Orthorhombic Cs2Ag4BrCl5 from first principles

This crystal was derived from CsCu2Br3 (Cmcm) by replacing Cu by Ag, then replacing 83.3% of the Br by Cl in an ordered pattern.

The geometry is from r2SCAN (VASP, 450 eV cutoff) under symmetry constraints. Single-point runs followed with the hybrid HSE06@PBE (GPAW). Values from PBEsol (GPAW) and the machine-learned potential SevenNet-l3i5 follow a separate relaxation.

Computing times, on virtual CPUs of a shared Intel Xeon server
Method | k-points | One run
r2SCAN (VASP) | 3×3×4 | not given
PBEsol (GPAW) | 3×3×4 | 3 min on 2 CPUs
HSE06@PBE (GPAW) | 2×2×2 | 1.9 min on 4 CPUs
SevenNet-l3i5 | n/a | under 1 s on 1 CPU
One run is the wall time to compute the 12-atom cell from scratch, at fixed geometry with those k-points, plus any analysis of its bands, orbitals and charges, which differs between methods.

The formation energy's elemental references include the Br2 molecule.

data_Cs2Ag4BrCl5
_symmetry_space_group_name_H-M 'Amm2'
_symmetry_Int_Tables_number 38
_cell_length_a 5.742
_cell_length_b 9.882
_cell_length_c 13.281
_cell_angle_alpha 90
_cell_angle_beta 90
_cell_angle_gamma 90
loop_
_atom_site_label
_atom_site_fract_x
_atom_site_fract_y
_atom_site_fract_z
Ag1 0.2504 0.3114 0.4983
Br1 0 0 0.1149
Cl1 0.5 0 0.8918
Cl2 0 0.2027 0.3637
Cl3 0.5 0.2986 0.133
Cs1 0 0 0.712
Cs2 0.5 0 0.2949

At 0 K, SevenNet-l3i5 finds no imaginary vibration in a supercell of 24 atoms.

Property | r2SCAN | HSE06@PBE | PBEsol | SevenNet-l3i5
Band gap (eV) | 2.72 | 3.58 | 2.23 | n/a
Formation energy (eV/atom) | −1.143 | n/a | −0.968 | −0.997
Volume per atom (Å³) | 31.40 | n/a | 29.89 | 34.13
Bulk modulus (GPa) | n/a | n/a | n/a | 8
Harmonic-mean electron mass (m_e) | 0.454 | n/a | 0.405 | n/a

In r2SCAN the gap is direct; the valence edge is mainly Ag d and Cl p; the conduction edge is mainly Ag s and Cl p.